Tetragonal TaRuPtCu from first principles

TaRuPtCu was derived from TaRuPtAl (P4mm; itself made from RuAl by substitution) by replacing Al by Cu.

Structure relaxed by r2SCAN in a DFT program. Relaxed separately: PBEsol.

Computing times, on virtual CPUs of a shared Intel Xeon (Granite Rapids) server
Method | k-points | One run
r2SCAN | 13×13×6 | 2.1 min on 1 CPU
PBEsol | 13×13×6 | 50 s on 1 CPU
One run is the wall time to compute the 4-atom cell from scratch, at fixed geometry with those k-points, plus any analysis of its bands, orbitals and charges, which differs between methods.

The cell's proportions changed by 33% as it relaxed. The plasma energy is the unscreened one, from the bands' slopes on the Fermi surface, which was sampled on a fine grid of its own, and not on the k-mesh. It is not the plasmon's energy, which is shifted by transitions between bands. Among metals that have been measured, Drude fits to optical data mostly come within 10% of such values for simple and noble metals. They are up to about 40% lower for transition metals and their compounds, and lower still for strongly correlated ones. The mean over directions is a root mean square. Spin-orbit coupling can matter with Pt and Ta: in tests on metals with 5d elements, it lowered the plasma energy by 5% typically and 17% at most. The product ρλ of resistivity and mean free path follows from the Fermi surface alone, which was sampled on a fine grid of its own, and not on the k-mesh. It assumes one mean free path λ for all electrons, and gives neither ρ nor λ by itself. The smaller it is, the less resistivity a thin film's or wire's surfaces add. As a guide to real films it is rough: among metals that have been measured, fits to resistivity against thickness match it for some, and are larger for most, at times tenfold. The mean over directions is a harmonic one. Spin-orbit coupling can matter with Pt and Ta: in tests on W and Pt, it raised ρλ by 10 to 25%.

data_TaRuPtCu
_symmetry_space_group_name_H-M 'P4mm'
_symmetry_Int_Tables_number 99
_cell_length_a 3.213
_cell_length_b 3.213
_cell_length_c 5.664
_cell_angle_alpha 90
_cell_angle_beta 90
_cell_angle_gamma 90
loop_
_atom_site_label
_atom_site_fract_x
_atom_site_fract_y
_atom_site_fract_z
Cu1 0 0 0.0004
Ru1 0.5 0.5 0.7535
Ta1 0 0 0.5088
Pt1 0.5 0.5 0.2373

Method | Formation energy (eV/atom) | Volume per atom (Å³) | Drude plasma energy (mean over directions), in eV | Resistivity times mean free path, ρλ (mean over directions), in 10⁻¹⁶ Ω m²
r2SCAN | −0.424 | 14.62 | 3.12 | 27.3
PBEsol | −0.364 | 14.41 | 3.05 | 26.5

It has no band gap in r2SCAN, and the states at the Fermi level are mainly Ru d and Ta d.

At 0 K, the machine-learned potential PET-OMat-S finds no imaginary vibration in a supercell of 16 atoms.